Relaxed structures from a DFT study of interstitial Mg in HfSiO4 (I41/amd)

They can include metastable forms and reference structures, such as a clean host or a free molecule. Learned potentials proposed many of the starting structures, and made any amorphous part.

A periodic cell (Hf42MgO168Si42, charge +2), relaxed in r2SCAN:
253
Lattice="-13.1625 0 5.9708 -6.5812 -13.1625 0 3.2906 3.2906 14.927" pbc="T T T"
O -4.506 -8.232 0.342
Si -3.29 -4.923 0.743
O -6.698 -10.258 1.131
O -6.787 -12.708 1.174
O -9.861 -12.731 1.823
O -3.287 -6.136 1.826
O -3.296 -3.707 1.825
Si -6.728 -11.421 2.234
Si -6.584 -4.92 2.246
Hf -3.336 -1.643 2.252
O -5.365 -8.233 2.645
O -1.212 -1.69 2.629
O -7.8 -8.217 2.66
O -5.382 -1.635 2.661
O -11.951 -11.523 3.313
O -7.799 -4.923 3.328
O -5.366 -4.93 3.324
O -7.822 -11.442 3.39
Hf -9.904 -11.505 3.743
Si -6.576 -8.228 3.732
Hf -9.873 -4.936 3.739
Hf -3.294 -4.927 3.735
Si -6.599 -1.646 3.736
O -9.883 -9.443 4.145
O -9.877 -7.007 4.148
O -3.294 -7.001 4.144
O -3.292 -2.852 4.139
O -3.276 -0.423 4.14
O -9.924 -2.845 4.181
O -13.153 -9.454 4.806
O -6.544 -9.466 4.791
O -13.164 -7.027 4.805
O -6.579 -7.019 4.818
O -6.58 -2.859 4.819
O -6.597 -0.429 4.817
O -0.021 -0.398 4.788
Hf -13.133 -11.516 5.21
Si -9.874 -8.226 5.225
Hf -13.165 -4.985 5.202
Hf -6.576 -4.941 5.228
Si -9.876 -1.618 5.241
Si -3.273 -1.64 5.222
Hf -6.617 -11.513 5.276
O -11.087 -11.525 5.641
O -15.214 -11.444 5.566
O -11.097 -4.946 5.644
O -8.656 -4.94 5.641
O -4.503 -4.933 5.637
O -2.071 -4.925 5.632
O -8.663 -11.521 5.663
O -17.713 -11.636 5.899
O -15.235 -8.223 6.296
O -11.088 -8.233 6.307
O -8.651 -8.24 6.298
O -4.512 -8.215 6.309
O -8.659 -1.693 6.328
O -4.49 -1.638 6.297
O -2.053 -1.648 6.293
O -11.109 -1.492 6.336
Si -9.88 -11.526 6.735
Si -16.307 -11.421 6.721
Hf -13.161 -8.24 6.72
Hf -6.58 -8.217 6.723
Si -9.873 -4.971 6.712
Si -3.286 -4.934 6.717
Hf -13.337 -1.78 6.658
Hf -6.535 -1.654 6.706
O -13.168 -10.314 7.13
O -6.583 -10.306 7.13
O -13.164 -6.168 7.122
O -6.582 -6.151 7.131
O -13.152 -3.745 7.132
O -6.572 -3.719 7.133
O -6.595 0.422 7.133
O 0.005 0.434 7.129
Mg -11.518 0.155 7.458
O -16.338 -10.26 7.825
O -9.881 -10.308 7.804
O -9.868 -6.17 7.801
O -3.288 -6.149 7.799
O -9.883 -3.745 7.795
O -3.283 -3.717 7.796
O -3.291 0.418 7.803
O -9.669 0.453 7.781
Si -13.146 -11.525 8.215
Hf -16.446 -8.183 8.214
Hf -9.872 -8.245 8.209
Hf -3.293 -8.219 8.212
Si -13.16 -4.97 8.215
Si -6.576 -4.936 8.213
Hf -3.26 -1.651 8.215
Si -0.002 1.645 8.22
Hf -9.698 -1.779 8.269
O -14.377 -8.218 8.624
O -11.946 -8.235 8.622
O -7.796 -8.231 8.62
O -5.363 -8.224 8.627
O -7.726 -1.675 8.638
O -5.323 -1.642 8.62
O -1.196 -1.645 8.615
O -11.925 -1.491 8.59
O -18.484 -11.636 9.027
O -14.352 -11.51 9.315
O -11.934 -11.524 9.291
O -14.377 -4.937 9.286
O -11.937 -4.948 9.281
O -7.8 -4.927 9.286
O -5.362 -4.939 9.293
O -1.22 1.643 9.292
O 1.213 1.649 9.293
Hf -16.386 -11.479 9.733
Si -13.161 -8.225 9.703
Si -6.582 -8.226 9.703
Hf -9.866 -4.985 9.721
Hf -3.287 -4.933 9.702
Si -13.157 -1.617 9.685
Si -6.507 -1.648 9.725
Si 0.017 -1.644 9.699
Hf -3.29 1.636 9.711
O -9.873 -9.453 10.117
O -16.466 -9.433 10.126
O -9.873 -7.025 10.117
O -3.266 -7.008 10.129
O -9.841 -2.869 10.117
O -3.277 -2.863 10.117
O -9.832 -0.438 10.089
O -3.274 -0.433 10.12
O -13.11 -2.845 10.745
O -13.165 -9.44 10.785
O -6.582 -9.441 10.784
O -13.16 -7.005 10.78
O -6.586 -7.01 10.784
O -6.546 -2.864 10.792
O -6.554 -0.424 10.786
O 0.012 -0.429 10.779
Hf -13.146 -11.511 11.21
Si -16.46 -8.211 11.202
Si -9.88 -8.241 11.197
Si -3.27 -8.226 11.204
Hf -13.16 -4.936 11.19
Hf -6.574 -4.937 11.2
Si -9.854 -1.635 11.198
Si -3.28 -1.648 11.2
Hf -0.012 1.645 11.192
O -17.677 -11.52 11.554
O -15.25 -11.507 11.608
O -11.082 -4.937 11.599
O -8.654 -4.944 11.605
O -4.502 -4.932 11.609
O -2.068 -4.926 11.604
O -4.509 1.644 11.609
O -2.08 1.646 11.611
O 2.063 1.65 11.609
O -15.242 -8.219 12.276
O -11.096 -8.229 12.273
O -8.664 -8.229 12.275
O -4.5 -8.221 12.276
O -11.082 -1.631 12.255
O -8.641 -1.639 12.275
O -4.497 -1.643 12.28
O -2.067 -1.647 12.28
Si -16.48 -11.512 12.679
Hf -13.167 -8.221 12.684
Hf -6.605 -8.22 12.676
Si -9.87 -4.934 12.687
Si -3.283 -4.92 12.682
Hf -0.003 -1.651 12.684
Hf -13.148 -1.65 12.684
Hf -6.567 -1.643 12.7
Si -3.297 1.648 12.69
O -13.173 -10.297 13.103
O -6.608 -10.296 13.099
O -13.162 -6.145 13.093
O -6.581 -6.148 13.1
O -13.155 -3.715 13.084
O -6.585 -3.716 13.102
O -6.591 0.435 13.103
O -0.033 0.426 13.093
O -16.484 -10.296 13.758
O -9.889 -10.298 13.766
O -9.876 -6.149 13.765
O -3.278 -6.143 13.758
O -9.87 -3.712 13.759
O -3.285 -3.711 13.771
O -9.896 0.433 13.755
O -3.301 0.433 13.77
Hf -9.882 -8.224 14.173
Hf -3.363 -8.187 14.15
Si -13.16 -4.93 14.173
Si -6.584 -4.931 14.181
Hf -9.861 -1.643 14.179
Hf -3.288 -1.633 14.182
Si -6.599 1.65 14.183
Si -0.074 1.644 14.161
O -14.384 -8.226 14.587
O -11.949 -8.223 14.59
O -7.815 -8.227 14.591
O -5.396 -8.215 14.569
O -11.934 -1.644 14.583
O -7.794 -1.634 14.6
O -5.363 -1.635 14.601
O -1.214 -1.641 14.593
O 1.145 1.618 15.246
O -14.374 -4.929 15.256
O -11.946 -4.93 15.255
O -7.799 -4.933 15.261
O -5.367 -4.92 15.26
O -7.814 1.648 15.265
O -5.387 1.649 15.269
O -1.258 1.654 15.265
Si -13.168 -8.225 15.659
Si -6.603 -8.223 15.668
Hf -9.872 -4.933 15.666
Hf -3.298 -4.89 15.669
Si -6.579 -1.637 15.681
Hf -9.882 1.648 15.671
Hf -3.322 1.649 15.671
O -16.434 -9.443 16.098
O -9.876 -9.445 16.079
O -9.867 -7.007 16.077
O -9.87 -2.859 16.081
O -3.292 -2.845 16.092
O -9.869 -0.423 16.087
O -3.295 -0.417 16.093
O -13.153 -2.86 16.75
O -13.173 -9.437 16.752
O -13.167 -7.015 16.751
O -6.58 -7.012 16.753
O -6.581 -2.852 16.761
O -6.586 -0.422 16.77
Si -9.867 -8.225 17.146
Hf -13.165 -4.926 17.156
Hf -6.584 -4.927 17.164
Si -9.871 -1.645 17.161
Hf -6.596 1.643 17.17
O -11.095 -4.952 17.579
O -8.657 -4.939 17.573
O -4.529 1.643 17.591
O -8.661 1.659 17.597
O -11.084 -8.229 18.218
O -11.087 -1.655 18.244
O -8.659 -1.646 18.25
O -15.235 -8.233 18.3
Hf -13.131 -8.222 18.605
Si -9.873 -4.951 18.649
Si -9.888 1.655 18.657
O -13.201 -6.177 19.091
O -13.163 -3.729 19.066
O -6.559 2.892 19.094
O -9.901 0.421 19.736
O -9.91 2.851 19.766
Si -13.168 -4.939 20.151
O -11.941 -1.634 20.565

A periodic cell (Hf42MgO168Si42), relaxed in r2SCAN:
253
Lattice="-13.1625 0 5.9708 -6.5812 -13.1625 0 3.2906 3.2906 14.927" pbc="T T T"
O -4.508 -8.24 0.325
Si -3.297 -5.005 0.719
O -6.552 -10.278 1.129
O -6.647 -12.763 1.294
O -3.328 -6.203 1.811
O -3.291 -3.782 1.795
O -9.779 -12.77 1.858
Si -6.516 -11.435 2.239
Si -6.577 -4.926 2.241
Hf -3.358 -1.77 2.161
O -5.369 -8.232 2.649
O -1.227 -1.908 2.588
O -7.796 -8.233 2.654
O -5.359 -1.628 2.661
O -11.948 -11.532 3.319
O -7.783 -11.487 3.306
O -7.797 -4.923 3.313
O -5.361 -4.937 3.316
Mg -1.167 -0.259 3.471
Si -6.579 -8.216 3.739
Hf -3.266 -5 3.741
Hf -9.87 -4.925 3.732
Si -6.589 -1.633 3.735
Hf -9.94 -11.419 3.76
O -9.853 -6.999 4.138
O -3.321 -2.882 4.116
O -9.861 -2.85 4.125
O -3.085 -0.446 4.132
O -9.891 -9.411 4.151
O -3.322 -7.048 4.155
O -13.151 -9.454 4.808
O -6.58 -9.419 4.829
O -13.16 -7.024 4.826
O -6.581 -6.992 4.808
O -6.58 -2.85 4.807
O -6.589 -0.412 4.805
O -0.045 -0.297 4.96
Si -9.872 -8.193 5.239
Hf -13.16 -4.952 5.212
Hf -6.573 -4.924 5.22
Si -3.275 -1.685 5.216
Si -9.849 -1.638 5.207
Hf -13.188 -11.496 5.251
Hf -6.515 -11.492 5.354
O -15.254 -11.521 5.636
O -11.085 -11.525 5.63
O -8.661 -11.462 5.63
O -11.06 -4.962 5.607
O -8.639 -4.912 5.639
O -4.506 -4.947 5.642
O -17.693 -11.54 5.652
O -2.075 -4.95 5.658
O -15.233 -8.227 6.308
O -11.086 -8.204 6.315
O -8.651 -8.226 6.305
O -4.507 -8.241 6.319
O -8.648 -1.652 6.301
O -2.085 -1.705 6.311
O -11.078 -1.625 6.262
O -4.512 -1.606 6.258
Hf -13.14 -1.67 6.604
Si -16.465 -11.53 6.72
Si -9.864 -11.506 6.721
Hf -6.581 -8.2 6.725
Si -9.865 -4.951 6.711
Si -3.296 -4.939 6.725
Hf -6.578 -1.637 6.716
Hf -13.158 -8.139 6.754
O -13.178 -3.751 6.901
O -13.16 -10.281 7.132
O -6.577 -6.14 7.129
O -6.568 -3.709 7.127
O -6.587 0.443 7.126
O -6.562 -10.266 7.179
O -13.147 -6.082 7.154
O 0.021 0.466 7.224
O -16.451 -10.313 7.795
O -9.881 -10.296 7.804
O -9.815 -6.173 7.782
O -3.289 -6.153 7.806
O -9.922 -3.736 7.793
O -3.31 -3.719 7.8
O -9.881 0.417 7.796
O -3.27 0.432 7.787
Si -13.158 -11.5 8.206
Hf -16.448 -8.25 8.218
Hf -9.866 -8.223 8.226
Hf -3.289 -8.223 8.218
Si -6.58 -4.925 8.21
Hf -9.889 -1.659 8.202
Hf -3.275 -1.643 8.204
Si -6.574 -11.474 8.268
Si -13.124 -4.78 8.293
O -14.377 -8.226 8.639
O -11.937 -8.225 8.645
O -7.789 -8.226 8.626
O -5.357 -8.205 8.637
O -11.968 -1.707 8.554
O -7.801 -1.659 8.62
O -5.363 -1.638 8.604
O -1.222 -1.629 8.619
O -18.498 -11.456 9.305
O -14.375 -11.522 9.285
O -11.941 -11.523 9.284
O -11.88 -5.27 9.336
O -14.426 -5.158 9.309
O -7.794 -4.927 9.288
O -5.363 -4.935 9.289
Si -13.055 -2.74 9.26
O -1.218 1.687 9.326
O 1.228 1.689 9.327
Hf -16.433 -11.534 9.709
Si -13.159 -8.24 9.717
Si -6.578 -8.216 9.71
Hf -9.887 -4.982 9.713
Hf -3.293 -4.927 9.703
Si -6.577 -1.649 9.691
Si 0.002 -1.635 9.684
Hf -3.293 1.645 9.708
O -16.439 -9.468 10.125
O -9.867 -9.46 10.134
O -9.811 -7.04 10.132
O -3.285 -6.995 10.121
O -9.926 -2.882 10.11
O -3.292 -2.855 10.11
O -9.873 -0.443 10.103
O -3.293 -0.423 10.111
O -13.155 -9.475 10.778
O -6.58 -9.427 10.797
O -6.583 -7.004 10.794
O -6.571 -2.863 10.775
O -6.576 -0.435 10.773
O 0.003 -0.419 10.77
O -13.179 -7.077 10.853
O -13.133 -2.885 10.876
Si -16.456 -8.257 11.208
Si -9.856 -8.247 11.214
Si -3.29 -8.213 11.191
Hf -13.153 -5.019 11.246
Hf -6.585 -4.932 11.188
Si -9.885 -1.658 11.184
Si -3.294 -1.64 11.189
Hf -6.567 1.632 11.188
Hf -0.002 1.653 11.203
O -17.626 -11.505 11.634
O -15.208 -11.534 11.613
O -11.08 -4.965 11.643
O -8.647 -4.939 11.62
O -4.51 -4.926 11.606
O -2.074 -4.926 11.609
O -4.504 1.64 11.61
O -2.074 1.644 11.622
O 2.075 1.693 11.6
O -15.241 -8.248 12.289
O -11.076 -8.234 12.289
O -8.647 -8.24 12.305
O -4.502 -8.215 12.279
O -8.652 -1.662 12.252
O -11.073 -1.631 12.288
O -4.508 -1.645 12.271
O -2.079 -1.641 12.268
Hf -13.153 -1.59 12.613
Hf -13.159 -8.251 12.699
Hf -6.582 -8.224 12.694
Si -9.856 -4.942 12.704
Si -3.293 -4.923 12.68
Hf -6.586 -1.652 12.678
Hf 0.001 -1.655 12.67
Si -9.829 1.644 12.704
Si -3.292 1.645 12.691
O -13.152 -10.313 13.101
O -6.588 -10.298 13.101
O -13.161 -6.163 13.129
O -6.582 -6.16 13.114
O -13.156 -3.72 13.116
O -6.576 -3.723 13.102
O -6.573 0.417 13.099
O -0.005 0.422 13.085
O -16.429 -10.301 13.78
O -9.875 -10.306 13.779
O -9.846 -6.157 13.787
O -3.295 -6.143 13.754
O -9.859 -3.724 13.78
O -3.294 -3.715 13.769
O -9.849 0.431 13.78
O -3.301 0.43 13.771
Hf -9.862 -8.226 14.193
Hf -3.296 -8.194 14.162
Si -13.159 -4.922 14.192
Si -6.577 -4.937 14.182
Hf -9.879 -1.645 14.174
Hf -3.294 -1.639 14.17
Si -6.579 1.633 14.175
Si -0.007 1.636 14.157
O -7.782 -8.266 14.63
O -14.374 -8.228 14.598
O -11.935 -8.23 14.603
O -5.347 -8.223 14.608
O -1.233 -1.668 14.581
O -11.932 -1.637 14.597
O -7.797 -1.646 14.584
O -5.363 -1.645 14.591
O -1.224 1.616 15.248
O 1.205 1.636 15.232
O -14.378 -4.934 15.27
O -11.942 -4.941 15.275
O -7.787 -4.934 15.271
O -5.36 -4.939 15.263
O -7.788 1.644 15.257
O -5.364 1.641 15.257
Si -6.555 -8.256 15.697
Si -13.158 -8.221 15.674
Hf -9.869 -4.928 15.681
Hf -3.281 -4.903 15.669
Si -6.583 -1.639 15.665
Hf -3.315 1.645 15.664
Hf -9.863 1.656 15.671
O -16.448 -9.428 16.085
O -9.873 -9.447 16.097
O -9.866 -7.01 16.098
O -9.866 -2.856 16.082
O -3.295 -2.851 16.086
O -9.865 -0.414 16.092
O -3.282 -0.418 16.088
O -13.166 -2.855 16.742
O -6.575 -2.856 16.746
O -6.582 -0.421 16.742
O -13.156 -9.438 16.752
O -13.162 -7.009 16.757
O -6.589 -7.027 16.774
Si -9.883 -8.227 17.17
Hf -13.163 -4.931 17.166
Hf -6.578 -4.912 17.157
Si -9.867 -1.637 17.161
Hf -6.578 1.65 17.156
O -11.083 -4.933 17.585
O -8.65 -4.93 17.585
O -8.645 1.702 17.556
O -4.501 1.651 17.569
O -15.241 -8.216 18.25
O -11.092 -1.649 18.227
O -8.643 -1.649 18.228
O -11.091 -8.219 18.253
Si -9.863 1.688 18.625
Hf -13.164 -8.225 18.651
Si -9.868 -4.943 18.667
O -13.161 -6.163 19.078
O -13.167 -3.733 19.061
O -6.558 2.87 19.059
O -9.853 0.455 19.658
O -9.868 2.891 19.736
Si -13.156 -4.942 20.152
O -11.97 -1.696 20.526

A periodic cell (Hf42MgO168Si42, charge -2), relaxed in r2SCAN:
253
Lattice="-13.1625 0 5.9708 -6.5812 -13.1625 0 3.2906 3.2906 14.927" pbc="T T T"
O -4.513 -8.24 0.339
Si -3.295 -4.942 0.746
O -6.587 -10.318 1.147
O -6.588 -12.715 1.152
O -10.097 -12.783 1.849
Si -7.597 -11.516 1.782
O -3.285 -6.163 1.821
O -3.292 -3.725 1.821
Si -6.585 -4.944 2.235
Hf -3.322 -1.621 2.235
O -7.798 -8.258 2.64
O -5.355 -8.239 2.646
O -5.384 -1.697 2.645
O -1.22 -1.614 2.638
O -7.797 -4.934 3.318
O -5.363 -4.938 3.307
O -11.992 -11.522 3.354
O -7.815 -11.515 3.4
Si -6.578 -8.236 3.718
Hf -9.871 -4.932 3.732
Hf -3.287 -4.923 3.717
Si -6.593 -1.666 3.728
Hf -9.925 -11.513 3.759
O -9.862 -6.998 4.145
O -3.274 -6.993 4.146
O -3.279 -2.862 4.137
O -9.88 -9.429 4.164
O -9.875 -2.867 4.171
O -3.299 -0.434 4.16
O -13.155 -9.438 4.797
O -6.571 -9.425 4.82
O -13.174 -7.009 4.82
O -6.578 -7.005 4.787
O -6.592 -2.874 4.812
O -6.573 -0.443 4.793
O 0.005 -0.445 4.82
Hf -6.522 -11.517 5.12
Hf -13.11 -11.521 5.198
Si -9.86 -8.206 5.229
Hf -13.166 -4.949 5.24
Hf -6.583 -4.94 5.224
Si -3.279 -1.656 5.225
Si -9.876 -1.635 5.239
O -17.799 -11.52 5.508
O -15.219 -11.52 5.557
O -11.042 -11.512 5.604
O -8.656 -4.937 5.639
O -4.506 -4.918 5.624
O -2.072 -4.913 5.627
O -8.626 -11.513 5.651
O -11.091 -4.934 5.65
O -15.234 -8.257 6.319
O -11.069 -8.175 6.311
O -8.645 -8.211 6.304
O -4.494 -8.206 6.306
O -4.49 -1.688 6.305
O -2.065 -1.651 6.304
O -11.099 -1.633 6.312
O -8.656 -1.613 6.317
Si -9.846 -11.511 6.711
Hf -13.132 -8.251 6.722
Hf -6.576 -8.243 6.71
Si -9.869 -4.928 6.722
Si -3.289 -4.916 6.701
Hf -13.176 -1.633 6.703
Hf -6.554 -1.624 6.714
O -12.938 -10.251 7.108
O -6.575 -10.29 7.133
O -6.58 -6.153 7.118
O -13.163 -6.146 7.136
O -13.169 -3.709 7.136
O -6.587 -3.72 7.128
O -6.356 0.38 7.103
O 0.003 0.413 7.136
Si -15.437 -11.518 7.175
Mg -18.098 -11.516 7.464
O -16.446 -10.318 7.804
O -9.88 -10.291 7.788
O -9.863 -6.139 7.806
O -3.287 -6.135 7.767
O -9.863 -3.706 7.795
O -3.285 -3.71 7.792
O -9.866 0.447 7.81
O -3.3 0.43 7.786
Si -13.371 -11.517 8.149
Si -6.603 -11.519 8.194
Hf -16.44 -8.238 8.225
Hf -9.867 -8.223 8.213
Hf -3.274 -8.215 8.185
Si -13.159 -4.93 8.211
Si -6.583 -4.937 8.2
Hf -9.863 -1.634 8.228
Hf -3.291 -1.633 8.209
O -14.362 -8.266 8.634
O -11.928 -8.182 8.645
O -7.798 -8.221 8.608
O -5.359 -8.216 8.613
O -5.35 -1.684 8.639
O -1.219 -1.651 8.626
O -11.941 -1.631 8.617
O -7.785 -1.602 8.63
O -12.026 -11.517 9.262
O -14.377 -4.932 9.285
O -11.94 -4.926 9.287
O -7.799 -4.934 9.282
O -5.363 -4.934 9.273
O -1.246 1.639 9.271
O 1.196 1.638 9.285
O -18.397 -11.514 9.419
O -14.355 -11.511 9.539
Hf -9.964 -11.511 9.669
Si -13.146 -8.222 9.72
Si -6.582 -8.224 9.686
Hf -9.868 -4.942 9.704
Hf -3.289 -4.914 9.675
Si -0.005 -1.655 9.707
Si -13.163 -1.634 9.69
Si -6.569 -1.643 9.713
Hf -16.473 -11.521 9.93
O -3.285 -6.987 10.037
O -9.882 -9.438 10.114
O -9.856 -7.007 10.126
O -9.867 -2.876 10.124
O -3.281 -2.851 10.113
O -3.307 -0.422 10.111
O -16.427 -9.421 10.154
O -9.852 -0.456 10.159
O -13.128 -9.413 10.825
O -6.6 -9.449 10.75
O -13.171 -6.989 10.78
O -6.602 -6.999 10.751
O -13.162 -2.863 10.76
O -6.598 -2.872 10.778
O -6.553 -0.454 10.821
O -0.005 -0.439 10.784
Si -3.303 -8.21 11.091
Si -16.433 -8.196 11.208
Si -9.879 -8.228 11.202
Hf -13.161 -4.929 11.195
Hf -6.585 -4.939 11.188
Si -9.865 -1.676 11.221
Si -3.292 -1.635 11.192
Hf -6.561 1.65 11.21
Hf -0.032 1.644 11.168
O -11.087 -4.945 11.612
O -8.66 -4.927 11.607
O -4.509 -4.912 11.58
O -2.079 -4.916 11.59
O -2.079 1.633 11.599
O 2.06 1.626 11.592
O -4.496 1.654 11.599
O -17.656 -11.535 11.734
O -15.22 -11.538 11.75
O -4.524 -8.206 12.133
O -15.223 -8.207 12.291
O -11.084 -8.213 12.284
O -8.666 -8.235 12.285
O -11.084 -1.665 12.294
O -8.654 -1.668 12.304
O -4.503 -1.654 12.277
O -2.076 -1.637 12.272
Hf -13.13 -8.225 12.716
Hf -6.601 -8.231 12.674
Si -9.871 -4.947 12.692
Si -3.298 -4.905 12.663
Hf -0.002 -1.652 12.689
Hf -13.161 -1.627 12.686
Hf -6.578 -1.643 12.695
Si -3.284 1.648 12.681
Si -9.86 1.628 12.793
O -13.144 -10.295 13.133
O -6.615 -10.33 13.058
O -13.158 -6.142 13.1
O -6.61 -6.127 13.063
O -13.158 -3.713 13.095
O -6.564 -3.709 13.105
O -6.561 0.418 13.132
O 0.008 0.408 13.104
O -3.311 -6.125 13.725
O -16.455 -10.297 13.817
O -9.863 -10.305 13.77
O -9.855 -6.159 13.774
O -9.883 -3.731 13.771
O -3.297 -3.705 13.76
O -9.878 0.405 13.846
O -3.306 0.427 13.758
Hf -3.271 -8.223 13.954
Hf -9.779 -8.232 14.215
Si -13.158 -4.927 14.177
Si -6.594 -4.938 14.171
Hf -9.874 -1.668 14.209
Hf -3.295 -1.639 14.179
Si -6.581 1.643 14.197
Si -0.017 1.641 14.164
O -5.388 -8.232 14.345
O -14.358 -8.219 14.598
O -11.916 -8.22 14.613
O -7.718 -8.226 14.622
O -11.947 -1.66 14.606
O -1.223 -1.655 14.596
O -7.8 -1.647 14.61
O -5.364 -1.647 14.602
O -14.379 -4.922 15.248
O -7.813 -4.897 15.245
O -1.235 1.601 15.239
O -5.377 -4.979 15.254
O -11.943 -4.93 15.257
O -7.804 1.635 15.271
O -5.365 1.64 15.275
O 1.199 1.685 15.251
Si -13.141 -8.225 15.69
Si -6.373 -8.226 15.735
Hf -9.872 -4.949 15.676
Hf -3.3 -4.947 15.656
Si -6.58 -1.644 15.684
Hf -9.889 1.633 15.698
Hf -3.295 1.642 15.671
O -16.452 -9.447 16.037
O -9.864 -9.453 16.096
O -9.862 -7.011 16.099
O -9.877 -2.872 16.092
O -3.3 -2.875 16.089
O -9.876 -0.447 16.117
O -3.3 -0.442 16.077
O -13.166 -6.995 16.748
O -13.17 -9.454 16.75
O -6.807 -6.961 16.781
O -13.168 -2.869 16.76
O -6.576 -2.861 16.756
O -6.583 -0.428 16.766
Si -9.898 -8.233 17.174
Hf -13.165 -4.954 17.169
Hf -6.608 -4.957 17.17
Si -9.874 -1.665 17.183
Hf -6.587 1.662 17.173
O -11.098 -4.93 17.58
O -8.673 -4.893 17.58
O -8.669 1.625 17.578
O -4.518 1.63 17.58
O -15.25 -8.209 18.12
O -11.118 -8.23 18.233
O -11.091 -1.669 18.257
O -8.657 -1.663 18.26
Si -9.893 1.615 18.647
Si -9.884 -4.926 18.659
Hf -13.222 -8.227 18.763
O -13.168 -6.137 19.064
O -13.163 -3.718 19.095
O -6.592 2.844 19.064
O -9.889 0.412 19.738
O -9.898 2.84 19.701
Si -13.162 -4.947 20.165
O -11.948 -1.649 20.569
